Relaxed structures from a DFT study of interstitial As in Si3N4 (P63/m)

They can include metastable forms and reference structures, such as a clean host or a free molecule. Learned potentials proposed many of the starting structures, and made any amorphous part.

A periodic cell (AsN48Si36, charge -1), relaxed in r2SCAN:
85
Lattice="3.8028 -6.5866 5.8122 -7.6055 0 5.8122 -3.8028 -6.5866 -5.8122" pbc="T T T"
N -2.768 -8.745 -2.183
N -6.142 -6.382 -2.18
N -2.433 -4.67 -2.169
N -0.986 -10.991 -0.733
Si -3.547 -9.255 -0.724
N -5.136 -8.554 -0.733
N -8.974 -6.791 -0.734
N -1.38 -6.799 -0.73
Si -6.19 -5.446 -0.721
Si -1.577 -5.081 -0.727
N -4.798 -4.416 -0.715
N -1.359 -1.968 -0.711
Si -0.165 -10.474 0.721
N -7.583 -8.762 0.711
N -2.735 -8.752 0.726
N 0.072 -8.771 0.73
Si -5.981 -8.121 0.717
Si -8.965 -7.725 0.723
Si -1.299 -7.745 0.73
N -6.15 -6.395 0.728
N -2.403 -4.635 0.736
Si -3.982 -3.932 0.734
N -3.763 -2.221 0.739
Si -2.181 -1.516 0.734
Si -2.387 -12.013 2.178
Si -5.355 -11.647 2.169
N -3.762 -10.964 2.189
N -0.992 -10.986 2.173
Si -3.557 -9.245 2.173
N -5.148 -8.555 2.165
N -8.985 -6.789 2.179
N -1.387 -6.796 2.192
Si -6.183 -5.467 2.19
Si 1.376 -5.43 2.174
Si -9.178 -5.059 2.179
Si -1.571 -5.077 2.193
N -7.558 -4.429 2.185
N -4.792 -4.423 2.19
N 0.005 -4.374 2.207
Si -7.405 -2.706 2.225
Si 0.234 -2.667 2.183
N -1.35 -1.969 2.181
N -6.236 -11.262 3.602
Si -7.801 -10.511 3.614
Si -0.192 -10.511 3.635
N -7.613 -8.795 3.585
N -2.767 -8.743 3.637
Si -6.015 -8.161 3.62
Si 1.59 -8.152 3.641
Si -8.969 -7.738 3.626
Si -1.353 -7.737 3.645
N -6.159 -6.415 3.65
N 1.461 -6.404 3.614
N -2.408 -4.631 3.65
Si -3.991 -3.92 3.648
N -6.558 -2.153 3.632
N -3.763 -2.206 3.638
Si -2.174 -1.519 3.634
Si -5.133 -1.149 3.629
N -0.005 -8.798 3.669
Si -3.615 -9.279 5.044
N -5.299 -8.868 4.998
Si -5.378 -11.644 5.073
N -3.765 -11.006 5.083
N -1.247 -6.777 5.085
Si -6.237 -5.429 5.085
Si 1.427 -5.443 5.074
Si -1.541 -5.051 5.095
N -7.605 -4.367 5.056
N -4.837 -4.373 5.096
N 0.054 -4.386 5.079
Si -7.377 -2.657 5.085
N -6.223 -11.257 6.534
N -2.761 -8.775 6.54
Si -5.849 -8.092 6.537
Si -1.296 -7.725 6.541
As -3.862 -6.926 6.503
N 1.455 -6.379 6.538
N -6.398 -6.349 6.535
N -2.33 -4.477 6.535
Si -3.985 -3.883 6.536
N -6.571 -2.159 6.539
N -1.242 -6.784 7.995
N -4.839 -4.372 7.97
N -5.276 -8.845 8.08

A periodic cell (AsN48Si36, charge -3), relaxed in r2SCAN:
85
Lattice="3.8028 -6.5866 5.8122 -7.6055 0 5.8122 -3.8028 -6.5866 -5.8122" pbc="T T T"
N -2.811 -8.792 -2.152
Si -1.446 -7.726 -2.155
N -6.154 -6.398 -2.165
N -2.454 -4.558 -2.16
N -5.277 -8.787 -0.777
N -9.17 -6.776 -0.781
N -4.968 -4.126 -0.804
N -1.03 -11.013 -0.729
Si -3.641 -9.319 -0.734
N -1.431 -6.759 -0.706
Si -1.599 -5.008 -0.717
N -1.365 -1.949 -0.735
Si -6.161 -5.521 -0.606
Si -0.219 -10.497 0.717
N -7.615 -8.899 0.74
N -2.786 -8.853 0.721
N -0.029 -8.775 0.711
Si -6.024 -8.108 0.722
Si -1.427 -7.739 0.722
Si -8.743 -7.591 0.734
N -7.059 -6.615 0.73
As -4.401 -6.426 0.723
N -2.348 -4.398 0.722
Si -4.086 -3.925 0.72
N -3.817 -2.167 0.714
Si -2.223 -1.542 0.724
Si -6.176 -5.536 2.046
Si -2.403 -12.04 2.21
Si -5.41 -11.657 2.174
N -3.801 -11.021 2.182
N -1.021 -10.986 2.167
Si -3.639 -9.301 2.181
N -5.286 -8.781 2.223
N -1.414 -6.758 2.154
Si 1.356 -5.44 2.171
Si -9.213 -5.057 2.201
Si -1.61 -5.014 2.159
N -7.612 -4.422 2.18
N 0 -4.378 2.188
N -4.976 -4.145 2.239
Si -7.382 -2.724 2.175
Si 0.235 -2.643 2.15
N -1.372 -1.965 2.174
N -9.183 -6.778 2.254
N -6.255 -11.197 3.624
Si -7.84 -10.503 3.625
Si -0.246 -10.428 3.624
N -2.827 -8.721 3.597
N 0.003 -8.723 3.564
Si -6.052 -8.151 3.627
Si 1.607 -8.103 3.619
Si -1.406 -7.723 3.602
N -6.196 -6.423 3.61
N 1.408 -6.383 3.628
N -2.487 -4.629 3.606
Si -4.066 -3.851 3.634
N -6.62 -2.167 3.625
Si -2.218 -1.538 3.636
Si -5.235 -1.139 3.626
N -7.67 -8.78 3.652
N -3.827 -2.142 3.662
Si -6.238 -5.451 5.037
Si -5.397 -11.648 5.074
N -3.796 -10.999 5.071
Si -3.587 -9.295 5.071
N -5.202 -8.593 5.083
N -1.436 -6.799 5.059
Si 1.377 -5.455 5.093
Si -1.634 -5.074 5.063
N -7.596 -4.378 5.075
N -4.833 -4.447 5.076
N -0.02 -4.448 5.083
Si -7.36 -2.642 5.115
N -6.234 -11.178 6.539
N -2.827 -8.729 6.526
Si -6.024 -8.12 6.53
Si -1.403 -7.745 6.523
N -6.21 -6.389 6.523
N 1.425 -6.389 6.548
N -2.463 -4.694 6.529
Si -4.041 -3.969 6.534
N -6.533 -2.148 6.544
N -5.179 -8.569 7.98
N -1.436 -6.795 7.975
N -4.831 -4.463 7.998

A periodic cell (AsN48Si36, charge +1), relaxed in r2SCAN:
85
Lattice="3.8028 -6.5866 5.8122 -7.6055 0 5.8122 -3.8028 -6.5866 -5.8122" pbc="T T T"
N -2.79 -8.7 -2.169
N -6.16 -6.407 -2.169
N -2.486 -4.64 -2.17
As -3.808 -6.583 -1.963
N -5.222 -8.627 -0.752
N -1.328 -6.783 -0.752
N -4.876 -4.335 -0.751
N -1.03 -10.978 -0.731
Si -3.596 -9.271 -0.706
N -9.004 -6.794 -0.731
Si -6.246 -5.424 -0.706
Si -1.588 -5.053 -0.706
N -1.395 -1.978 -0.731
Si -0.222 -10.482 0.719
N -7.609 -8.787 0.717
N -0.002 -8.773 0.717
N -2.787 -8.744 0.722
Si -6.019 -8.116 0.723
Si -8.98 -7.742 0.72
Si -1.378 -7.729 0.722
N -6.195 -6.388 0.722
N -2.449 -4.617 0.722
Si -4.033 -3.904 0.723
N -3.819 -2.191 0.719
Si -2.228 -1.526 0.719
Si -2.419 -12.01 2.165
Si -5.396 -11.655 2.177
N -3.802 -10.981 2.188
N -1.067 -10.915 2.178
Si -3.582 -9.261 2.18
N -5.168 -8.56 2.168
N -8.933 -6.792 2.178
N -1.418 -6.771 2.168
Si -6.244 -5.441 2.18
Si 1.375 -5.421 2.177
Si -9.205 -5.074 2.165
Si -1.604 -5.047 2.18
N -7.623 -4.39 2.187
N -4.843 -4.42 2.169
N -0.004 -4.376 2.187
Si -7.41 -2.672 2.177
Si 0.194 -2.663 2.164
N -1.429 -2.038 2.177
N -6.233 -11.23 3.632
Si -7.806 -10.528 3.627
Si -0.263 -10.386 3.619
N -7.563 -8.821 3.623
N -2.779 -8.754 3.633
N 0.004 -8.715 3.624
Si -5.984 -8.111 3.629
Si 1.604 -8.072 3.626
Si -8.876 -7.753 3.619
Si -1.4 -7.702 3.629
N -6.207 -6.389 3.633
N 1.424 -6.359 3.632
N -2.444 -4.606 3.632
Si -4.045 -3.938 3.629
N -6.622 -2.159 3.632
N -3.871 -2.215 3.624
Si -2.291 -1.609 3.619
Si -5.227 -1.15 3.627
Si -5.406 -11.661 5.087
N -3.817 -10.977 5.087
Si -3.588 -9.258 5.087
N -5.171 -8.555 5.089
N -1.421 -6.776 5.089
Si -6.239 -5.437 5.087
Si 1.385 -5.427 5.087
Si -1.603 -5.054 5.087
N -7.612 -4.378 5.087
N -4.837 -4.42 5.089
N 0 -4.391 5.087
Si -7.409 -2.661 5.087
N -6.256 -11.222 6.541
N -2.792 -8.76 6.544
Si -6.017 -8.098 6.535
Si -1.395 -7.736 6.535
N -6.207 -6.376 6.544
N 1.428 -6.382 6.541
N -2.432 -4.612 6.543
Si -4.019 -3.916 6.535
N -6.604 -2.145 6.54
N -5.194 -8.565 7.989
N -1.4 -6.79 7.989
N -4.835 -4.395 7.989

A periodic cell (AsN48Si36, charge -2, atomic moments summing to 0.6 μB), relaxed in r2SCAN:
85
Lattice="3.8028 -6.5866 5.8122 -7.6055 0 5.8122 -3.8028 -6.5866 -5.8122" pbc="T T T"
N -2.706 -8.995 -2.183
Si -5.834 -8.021 -2.177
Si -1.488 -7.668 -2.177
N -6.498 -6.33 -2.182
N -2.311 -4.427 -2.182
As -3.835 -6.737 -2.138
N -1.018 -11.015 -0.716
Si -3.616 -9.291 -0.711
N -5.287 -8.811 -0.654
N -9.043 -6.777 -0.717
N -1.214 -6.755 -0.69
Si -6.27 -5.41 -0.732
Si -1.568 -5.047 -0.726
N -4.917 -4.302 -0.717
N -1.366 -1.95 -0.732
Si -0.232 -10.492 0.738
N -7.637 -8.786 0.744
N 0.009 -8.785 0.737
N -2.791 -8.728 0.717
Si -6.042 -8.137 0.725
Si -8.983 -7.718 0.739
Si -1.359 -7.73 0.721
N -6.17 -6.388 0.706
N -2.466 -4.648 0.703
Si -4.035 -3.894 0.715
N -3.826 -2.182 0.702
Si -2.223 -1.551 0.729
N -8.848 -6.745 2.149
N -1.469 -2.204 2.113
Si -2.479 -11.994 2.182
Si -5.427 -11.644 2.181
N -3.851 -10.934 2.15
N -1.11 -10.903 2.167
Si -3.615 -9.225 2.172
N -5.211 -8.545 2.193
N -1.407 -6.801 2.181
Si -6.204 -5.429 2.167
Si 1.385 -5.447 2.181
Si -1.616 -5.073 2.168
Si -9.163 -5.034 2.179
N -7.568 -4.363 2.165
N -4.817 -4.381 2.179
N -0.01 -4.441 2.151
Si 0.189 -2.719 2.162
Si -7.376 -2.647 2.185
N -6.259 -11.182 3.638
Si -7.853 -10.459 3.637
Si -0.218 -10.545 3.631
N -0.01 -8.796 3.626
N -7.657 -8.748 3.639
N -2.816 -8.73 3.631
Si -6.063 -8.09 3.634
Si 1.58 -8.133 3.629
Si -1.384 -7.749 3.631
N -6.166 -6.359 3.629
N 1.411 -6.397 3.634
N -2.451 -4.662 3.626
Si -3.99 -3.858 3.628
N -3.738 -2.157 3.631
N -6.558 -2.148 3.633
Si -5.113 -1.135 3.634
Si -5.427 -11.642 5.094
N -3.847 -10.944 5.117
Si -3.614 -9.239 5.085
N -5.205 -8.549 5.077
N -1.411 -6.793 5.078
Si 1.385 -5.458 5.097
Si -6.217 -5.415 5.081
Si -1.605 -5.062 5.084
N -7.582 -4.356 5.1
N -4.822 -4.38 5.073
N 0.001 -4.435 5.111
Si -7.378 -2.64 5.086
N -2.808 -8.72 6.532
Si -6.011 -8.1 6.537
Si -1.393 -7.723 6.533
N -6.155 -6.376 6.533
N -2.471 -4.659 6.54
Si -4.03 -3.912 6.537
N -6.249 -11.196 6.56
N 1.413 -6.398 6.562
N -6.589 -2.152 6.554
N -5.166 -8.541 7.986
N -1.427 -6.777 7.985
N -4.829 -4.419 7.993

A periodic cell (AsN96Si72, charge -3), relaxed in r2SCAN:
169
Lattice="0 13.1731 0 11.4083 6.5866 0 -3.8028 6.5866 -11.6244" pbc="T T T"
N -2.411 8.578 -10.894
N 0.993 11.047 -10.899
N 3.815 11.007 -10.899
Si -2.205 11.641 -10.897
Si 5.407 11.635 -10.896
Si 2.428 12.016 -10.901
N -2.405 13.368 -10.899
N 5.244 13.375 -10.893
N 1.36 15.061 -10.898
Si -0.221 15.782 -10.896
Si 7.412 15.852 -10.895
N 0.009 17.438 -10.892
N 4.831 17.504 -10.894
N -2.709 17.61 -10.892
N 7.594 17.575 -10.896
Si 1.587 18.252 -10.895
Si 6.194 18.611 -10.897
Si -1.113 18.756 -10.89
N 0.544 19.739 -10.891
As 3.229 19.923 -10.9
N 5.274 21.95 -10.895
Si 3.537 22.425 -10.898
Si 1.455 20.821 -9.578
N 6.198 19.584 -9.454
Si 6.012 21.335 -9.458
Si 7.863 23.702 -9.474
N -1.554 6.393 -9.366
Si -1.572 8.113 -9.427
N 0.022 8.764 -9.435
N 2.654 9.046 -9.375
Si 0.242 10.464 -9.444
N -1.369 11.193 -9.44
N 6.261 11.231 -9.431
N 2.403 12.965 -9.439
Si -2.438 14.317 -9.441
Si 5.205 14.32 -9.445
Si 2.206 14.685 -9.441
N -1.014 15.287 -9.43
N 3.812 15.332 -9.437
N 6.6 15.35 -9.44
Si 3.971 17.051 -9.44
N 2.329 17.571 -9.387
N 7.619 21.97 -9.43
Si -1.426 5.438 -7.971
N -2.423 8.597 -7.971
Si 3.565 9.334 -7.99
N 1.001 11.041 -7.976
Si -2.213 11.644 -7.997
Si 5.421 11.677 -7.985
Si 2.42 12.032 -7.988
N -2.413 13.367 -7.982
N 5.24 13.399 -7.977
N 1.353 15.115 -7.98
Si -0.225 15.842 -7.994
Si 7.397 15.859 -7.989
N -0.043 17.562 -7.964
N 4.802 17.592 -8.003
N 7.589 17.578 -7.998
Si 1.562 18.214 -7.997
Si 6.204 18.62 -8.011
N 1.43 19.943 -8.005
N 5.151 21.752 -8
N 8.618 24.138 -7.963
N 3.829 11.038 -7.935
Si 1.389 7.737 -6.582
N 6.169 19.559 -6.551
Si 5.985 21.285 -6.553
N -1.443 6.39 -6.509
Si -1.592 8.117 -6.531
N 0.002 8.784 -6.539
N 2.777 8.783 -6.533
Si 0.208 10.503 -6.543
Si 7.804 10.488 -6.527
N -1.384 11.204 -6.532
N 6.235 11.214 -6.523
N 2.39 12.979 -6.529
Si 5.182 14.34 -6.525
Si 2.2 14.697 -6.534
N -1.032 15.343 -6.53
N 3.795 15.376 -6.539
N 6.58 15.365 -6.537
Si 3.992 17.096 -6.548
N 2.403 17.775 -6.527
Si 8.971 20.912 -6.538
N 7.585 21.945 -6.526
N -0.018 4.401 -5.074
Si 1.577 5.076 -5.087
Si -1.404 5.437 -5.068
N 1.403 6.799 -5.101
N 5.162 8.563 -5.091
Si 3.575 9.268 -5.082
N 1.013 10.994 -5.086
N 3.792 10.986 -5.075
N 8.614 10.988 -5.07
Si 5.384 11.666 -5.08
Si 2.41 12.025 -5.085
N 5.216 13.393 -5.07
N 1.366 15.158 -5.083
N 8.972 15.157 -5.077
Si -0.22 15.856 -5.084
Si 7.387 15.86 -5.085
N 4.804 17.596 -5.097
N 7.594 17.577 -5.104
Si 9.19 18.245 -5.084
Si 6.209 18.613 -5.097
N 9.007 19.97 -5.08
N 6.192 6.394 -3.653
N -1.025 2.187 -3.63
N 2.413 4.617 -3.638
Si 1.369 7.74 -3.643
Si 6 8.113 -3.639
N -0.021 8.771 -3.64
N 2.771 8.758 -3.633
N 7.597 8.787 -3.627
Si 0.207 10.485 -3.633
Si 7.795 10.507 -3.619
N 6.21 11.193 -3.639
N 2.366 12.976 -3.645
N 9.967 12.973 -3.616
Si 5.193 14.329 -3.588
Si 2.209 14.702 -3.63
Si 9.788 14.7 -3.615
N 3.803 15.373 -3.635
N 6.58 15.378 -3.639
Si 4.005 17.093 -3.635
N 10.043 17.796 -3.643
Si 8.983 20.925 -3.628
Si -0.209 2.686 -2.175
N -0.019 4.405 -2.173
N 4.801 4.457 -2.202
Si 1.587 5.06 -2.174
Si 6.224 5.445 -2.193
N 1.388 6.783 -2.193
N 5.154 8.53 -2.192
Si 3.577 9.261 -2.173
N 1.012 10.97 -2.196
N 3.763 10.981 -2.192
N 8.604 11.001 -2.163
Si 5.368 11.631 -2.17
Si 2.379 12.026 -2.185
Si 10.004 12.031 -2.157
N 5.235 13.361 -2.164
N 1.381 15.186 -2.19
N 8.956 15.169 -2.167
Si 7.37 15.922 -2.18
N 7.634 17.625 -2.24
Si 9.227 18.262 -2.181
N 9.045 19.983 -2.182
N 6.133 10.984 -0.779
N 2.249 12.98 -0.788
N 6.457 15.635 -0.797
Si 4.043 3.881 -0.73
N 2.432 4.607 -0.732
N 6.207 6.377 -0.741
Si 1.365 7.731 -0.733
Si 9.007 7.733 -0.716
Si 6.008 8.098 -0.732
N 2.788 8.702 -0.737
N 7.614 8.745 -0.73
N 0.014 8.797 -0.736
N 10.403 8.762 -0.724
Si 0.26 10.529 -0.688
Si 7.775 10.463 -0.725
N 10 12.998 -0.715
Si 2.231 14.699 -0.735
Si 9.815 14.749 -0.708
N 3.826 15.353 -0.735
N 10.066 17.818 -0.735
Si 5.26 14.239 -0.593

A periodic cell (AsN96Si72, charge -1), relaxed in r2SCAN:
169
Lattice="0 13.1731 0 11.4083 6.5866 0 -3.8028 6.5866 -11.6244" pbc="T T T"
N -2.435 8.55 -10.897
N 1.014 10.994 -10.896
N 3.799 10.967 -10.899
Si -2.219 11.647 -10.887
Si 5.39 11.646 -10.897
Si 2.42 12.009 -10.901
N -2.4 13.372 -10.902
N 5.205 13.371 -10.896
N 1.365 15.125 -10.91
Si -0.217 15.837 -10.91
Si 7.388 15.843 -10.894
N -2.789 17.575 -10.9
N -0.006 17.553 -10.914
N 4.814 17.58 -10.901
N 7.597 17.559 -10.884
Si 1.583 18.235 -10.912
Si -1.385 18.594 -10.9
Si 6.217 18.6 -10.896
N 1.403 19.96 -10.899
N 5.172 21.725 -10.891
Si 3.586 22.424 -10.891
N -1.42 6.38 -9.455
N 2.405 12.957 -9.453
Si -2.426 14.323 -9.452
Si 2.202 14.679 -9.454
N -1.029 15.341 -9.462
Si 4.001 17.088 -9.45
N 2.413 17.78 -9.468
Si -1.596 8.102 -9.446
N 2.781 8.75 -9.437
N 0.002 8.77 -9.445
Si 0.207 10.49 -9.443
N -1.377 11.196 -9.439
N 6.225 11.194 -9.448
Si 5.176 14.324 -9.443
N 6.578 15.345 -9.442
N 3.794 15.367 -9.445
N 6.194 19.548 -9.444
Si 1.382 20.893 -9.433
Si 6.006 21.27 -9.438
N 7.597 21.947 -9.446
Si 7.809 23.663 -9.447
Si -1.401 5.43 -8.002
N -2.436 8.549 -7.995
Si 3.587 9.254 -7.981
N 1.016 11.004 -7.997
N 3.805 10.971 -7.994
Si 5.397 11.648 -7.992
Si -2.211 11.656 -7.989
Si 2.425 12.016 -7.993
N -2.376 13.38 -7.998
N 5.217 13.372 -7.994
N 1.343 15.088 -8.016
Si -0.221 15.834 -8.003
Si 7.393 15.844 -7.992
N -0.044 17.551 -8.039
N 4.819 17.593 -7.999
N 7.608 17.557 -7.995
Si 1.554 18.186 -8.007
Si 6.235 18.606 -7.986
N 1.41 19.935 -7.981
N 5.173 21.717 -7.981
N 8.607 24.175 -8
N -1.422 6.378 -6.551
N -0.02 8.801 -6.567
Si 3.96 17.071 -6.586
N 2.28 17.487 -6.636
Si 1.348 7.742 -6.539
Si -1.597 8.099 -6.542
N 2.746 8.803 -6.53
Si 0.207 10.507 -6.543
Si 7.827 10.508 -6.534
N -1.376 11.212 -6.538
N 6.24 11.212 -6.543
N 2.398 12.967 -6.548
Si 5.191 14.317 -6.537
Si 2.202 14.701 -6.548
N 3.814 15.345 -6.544
N 6.588 15.349 -6.535
N -1.014 15.358 -6.539
N 6.332 19.567 -6.548
Si 8.999 20.92 -6.541
Si 6.033 21.294 -6.531
N 7.625 21.966 -6.546
N 0.047 4.409 -5.086
Si 1.737 5.086 -5.089
Si -1.33 5.431 -5.086
As 3.729 6.275 -5.11
N 1.184 6.826 -5.089
N 5.251 8.7 -5.087
Si 3.595 9.289 -5.088
N 1.008 11.01 -5.086
N 3.8 10.999 -5.089
N 8.646 11.007 -5.088
Si 5.401 11.646 -5.088
Si 2.415 12.031 -5.088
N 5.23 13.371 -5.086
N 1.357 15.09 -5.088
N 8.981 15.135 -5.084
Si 7.402 15.838 -5.083
Si -0.189 15.878 -5.089
N 4.807 17.581 -5.086
N 7.619 17.55 -5.083
Si 9.205 18.248 -5.085
Si 6.275 18.627 -5.085
N 9.035 19.971 -5.086
N -1.013 2.186 -3.638
N 6.326 6.394 -3.623
Si 1.35 7.743 -3.639
Si 6.033 8.121 -3.642
N -0.019 8.8 -3.607
N 2.746 8.805 -3.646
N 7.625 8.793 -3.628
Si 0.208 10.506 -3.629
Si 7.827 10.509 -3.642
N 6.239 11.212 -3.632
N 2.397 12.966 -3.629
N 9.986 12.965 -3.621
Si 5.193 14.315 -3.634
Si 2.202 14.698 -3.631
Si 9.812 14.686 -3.627
N 3.814 15.342 -3.63
N 6.588 15.349 -3.63
Si 3.964 17.064 -3.587
N 10.033 17.798 -3.631
Si 8.999 20.92 -3.633
N 2.292 4.331 -3.541
Si -0.22 2.663 -2.175
Si 1.556 5.018 -2.169
Si 6.237 5.431 -2.186
N 1.411 6.765 -2.195
N 5.17 8.539 -2.194
Si 3.586 9.254 -2.196
N 1.016 11.004 -2.175
N 3.804 10.971 -2.185
N 8.608 11.001 -2.176
Si 5.395 11.649 -2.184
Si 2.424 12.016 -2.182
Si 10.008 12.017 -2.171
N 5.216 13.374 -2.175
N 1.346 15.093 -2.165
N 8.972 15.136 -2.172
Si 7.393 15.843 -2.173
N 4.819 17.594 -2.175
N 7.61 17.556 -2.171
Si 9.199 18.242 -2.178
N 9.033 19.967 -2.176
N -0.041 4.379 -2.136
Si 4 3.916 -0.723
N 2.413 4.609 -0.707
N 6.197 6.372 -0.728
Si 1.381 7.72 -0.742
Si 8.982 7.736 -0.724
Si 6.006 8.095 -0.738
N 2.78 8.749 -0.741
N 0.001 8.771 -0.728
N 7.597 8.774 -0.728
N 10.379 8.756 -0.716
Si 0.209 10.49 -0.729
Si 7.809 10.491 -0.729
N 6.225 11.193 -0.733
N 2.4 12.958 -0.723
N 9.987 12.968 -0.718
Si 5.173 14.327 -0.725
Si 2.2 14.679 -0.725
Si 9.813 14.689 -0.721
N 6.579 15.344 -0.721
N 3.791 15.37 -0.732
N 10.031 17.781 -0.724

A periodic cell (AsN96Si72, charge +1), relaxed in r2SCAN:
169
Lattice="0 13.1731 0 11.4083 6.5866 0 -3.8028 6.5866 -11.6244" pbc="T T T"
N -2.433 8.549 -10.904
N 1.016 10.998 -10.901
N 3.801 10.976 -10.896
Si 5.39 11.65 -10.888
Si -2.213 11.657 -10.895
Si 2.42 12.016 -10.895
N -2.392 13.381 -10.901
N 5.223 13.378 -10.905
N 1.376 15.141 -10.902
Si -0.207 15.848 -10.895
Si 7.394 15.853 -10.887
N -2.79 17.593 -10.905
N 0.002 17.564 -10.896
N 4.823 17.582 -10.897
N 7.605 17.567 -10.896
Si 1.595 18.241 -10.894
Si -1.377 18.604 -10.888
Si 6.222 18.607 -10.895
N 1.408 19.965 -10.896
N 5.178 21.732 -10.896
Si 3.592 22.431 -10.894
N 3.803 15.367 -9.45
N 7.607 21.956 -9.45
N -1.411 6.379 -9.441
Si -1.592 8.104 -9.444
N -0.002 8.782 -9.45
N 2.783 8.763 -9.444
Si 0.209 10.499 -9.449
N -1.376 11.203 -9.444
N 6.229 11.205 -9.441
N 2.394 12.967 -9.444
Si -2.42 14.33 -9.449
Si 5.186 14.329 -9.444
Si 2.211 14.691 -9.448
N 6.589 15.349 -9.441
N -1.018 15.35 -9.444
Si 4.013 17.085 -9.444
N 2.428 17.788 -9.444
N 6.197 19.555 -9.444
Si 1.381 20.915 -9.443
Si 6.014 21.279 -9.444
Si 7.814 23.673 -9.444
Si -1.383 5.43 -7.988
N -2.426 8.557 -7.992
Si 3.592 9.262 -7.992
N 1.016 10.997 -7.995
N 3.801 10.98 -7.986
Si -2.21 11.656 -7.992
Si 5.394 11.655 -7.988
Si 2.419 12.017 -7.992
N -2.392 13.381 -7.995
N 5.211 13.38 -7.992
N 1.376 15.142 -7.995
Si -0.208 15.846 -7.992
Si 7.397 15.847 -7.987
N -0.001 17.562 -7.986
N 4.823 17.584 -7.993
N 7.608 17.564 -7.986
Si 1.592 18.24 -7.993
Si 6.224 18.605 -7.993
N 1.408 19.964 -7.992
N 5.177 21.732 -7.993
N 8.623 24.169 -7.992
N -1.411 6.378 -6.535
Si 1.384 7.739 -6.542
Si -1.59 8.103 -6.541
N 0.001 8.779 -6.541
N 2.783 8.764 -6.54
Si 0.212 10.492 -6.549
Si 7.812 10.498 -6.541
N -1.369 11.212 -6.531
N 6.23 11.205 -6.535
N 2.382 12.968 -6.531
Si 5.186 14.331 -6.541
Si 2.216 14.697 -6.548
N -1.013 15.338 -6.531
N 6.59 15.348 -6.535
N 3.805 15.371 -6.541
Si 4.014 17.089 -6.542
N 2.427 17.787 -6.54
N 6.198 19.555 -6.54
Si 8.981 20.916 -6.548
Si 6.009 21.278 -6.542
N 7.603 21.955 -6.541
N -0.004 4.386 -5.074
Si 1.593 5.062 -5.089
Si -1.386 5.429 -5.085
N 1.414 6.785 -5.089
N 5.169 8.557 -5.089
Si 3.587 9.264 -5.089
N 1.033 10.968 -5.091
N 3.8 10.984 -5.074
N 8.626 10.989 -5.087
Si 5.394 11.658 -5.085
Si 2.42 12.014 -5.089
N 5.205 13.381 -5.087
N 8.986 15.148 -5.087
N 1.393 15.171 -5.09
Si -0.205 15.849 -5.089
Si 7.399 15.844 -5.085
N 4.825 17.592 -5.09
N 7.61 17.562 -5.075
Si 9.192 18.241 -5.089
Si 6.228 18.608 -5.09
N 8.98 19.966 -5.091
Si 0.228 10.432 -3.661
Si 2.262 14.746 -3.659
Si 8.918 20.93 -3.661
N -1.037 2.184 -3.598
N 2.428 4.613 -3.634
N 6.199 6.383 -3.633
Si 1.393 7.725 -3.636
Si 5.993 8.105 -3.637
N -0.003 8.747 -3.638
N 2.78 8.764 -3.633
N 7.577 8.802 -3.638
Si 7.811 10.517 -3.634
N 6.234 11.217 -3.633
N 2.415 12.982 -3.599
N 9.984 12.963 -3.633
Si 5.203 14.323 -3.634
Si 9.803 14.68 -3.634
N 6.599 15.337 -3.633
N 3.837 15.384 -3.639
Si 4.023 17.105 -3.637
N 10.027 17.756 -3.6
As -0.003 13.175 -2.922
N 0.003 4.424 -2.175
N 4.811 4.423 -2.179
Si 1.605 5.078 -2.178
Si 6.207 5.437 -2.178
N 1.424 6.795 -2.178
N 5.173 8.544 -2.178
Si 3.596 9.245 -2.178
N 1.039 10.982 -2.213
N 3.829 10.96 -2.175
N 8.627 10.995 -2.179
Si 5.414 11.655 -2.175
Si 2.485 12.003 -2.151
Si 10.016 12.034 -2.175
N 5.209 13.377 -2.178
N 8.981 15.147 -2.178
N 1.385 15.181 -2.211
Si 7.387 15.829 -2.175
N 7.573 17.549 -2.174
Si 9.149 18.189 -2.152
N 8.99 19.952 -2.213
Si -0.226 2.737 -2.15
Si 4.01 3.915 -0.727
N 2.423 4.611 -0.725
N 6.204 6.379 -0.725
Si 1.386 7.743 -0.727
Si 8.988 7.746 -0.723
Si 6.013 8.102 -0.727
N 0.004 8.786 -0.738
N 2.782 8.77 -0.725
N 7.607 8.776 -0.738
N 10.376 8.789 -0.72
Si 0.206 10.496 -0.723
Si 7.82 10.496 -0.723
N 6.239 11.203 -0.723
N 2.423 12.968 -0.721
N 9.995 12.974 -0.723
Si 5.181 14.325 -0.722
Si 2.216 14.693 -0.723
Si 9.816 14.697 -0.722
N 6.584 15.341 -0.722
N 3.799 15.371 -0.736
N 10.017 17.764 -0.722
